Relaxed structures: Mg2Au3Ag4

In Mg2Au3Ag4, a fraction x of the Ag atoms was replaced by Hg. Every composition used one cell of 9 atoms with 4 of these sites, and the atoms and the lattice relaxed.

Mg2Au3Ag4 (C2/m), relaxed in PBEsol (VASP):
{"group": "C2/m", "cell": {"a": 9.233, "b": 4.075, "c": 8.582, "beta": 109.93}, "sites": [["Ag", "4i", 0.002, 0, 0.668], ["Ag", "4i", 0.1668, 0.5, 0.8917], ["Au", "2a", 0, 0, 0], ["Au", "4i", 0.1679, 0.5, 0.5579], ["Mg", "4i", 0.1673, 0.5, 0.2268]]}

Mg2Au3Ag3Hg (Cm), relaxed in r2SCAN (VASP):
{"group": "Cm", "cell": {"a": 9.572, "b": 4.039, "c": 8.926, "beta": 111.56}, "sites": [["Ag", "2a", 0.0025, 0, 0.6696], ["Ag", "2a", 0.1652, 0.5, 0.8897], ["Ag", "2a", 0.3311, 0, 0.1026], ["Au", "2a", 0.0012, 0, 0.9967], ["Au", "2a", 0.1752, 0.5, 0.569], ["Au", "2a", 0.3275, 0, 0.4429], ["Hg", "2a", 0.4959, 0.5, 0.3317], ["Mg", "2a", 0.1663, 0.5, 0.2221], ["Mg", "2a", 0.335, 0, 0.7758]]}

Mg2Au3Ag2Hg2 (Cm), relaxed in r2SCAN (VASP):
{"group": "Cm", "cell": {"a": 9.715, "b": 4.033, "c": 9.005, "beta": 110.88}, "sites": [["Ag", "2a", 0.0002, 0, 0.662], ["Ag", "2a", 0.3339, 0, 0.1088], ["Au", "2a", 0.0011, 0, 0.0013], ["Au", "2a", 0.1805, 0.5, 0.5673], ["Au", "2a", 0.3227, 0, 0.4381], ["Hg", "2a", 0.1655, 0.5, 0.8883], ["Hg", "2a", 0.4946, 0.5, 0.336], ["Mg", "2a", 0.1643, 0.5, 0.226], ["Mg", "2a", 0.3372, 0, 0.7723]]}

Mg2Au3AgHg3 (Cm), relaxed in r2SCAN (VASP):
{"group": "Cm", "cell": {"a": 9.807, "b": 3.952, "c": 9.311, "beta": 107.35}, "sites": [["Ag", "2a", 0.167, 0.5, 0.8898], ["Au", "2a", 0.204, 0.5, 0.5871], ["Au", "2a", 0.2993, 0, 0.4159], ["Au", "2a", 0.4988, 0.5, 0.9959], ["Hg", "2a", 0.0163, 0, 0.6684], ["Hg", "2a", 0.3255, 0, 0.0999], ["Hg", "2a", 0.4903, 0.5, 0.3442], ["Mg", "2a", 0.153, 0.5, 0.2164], ["Mg", "2a", 0.3458, 0, 0.7824]]}
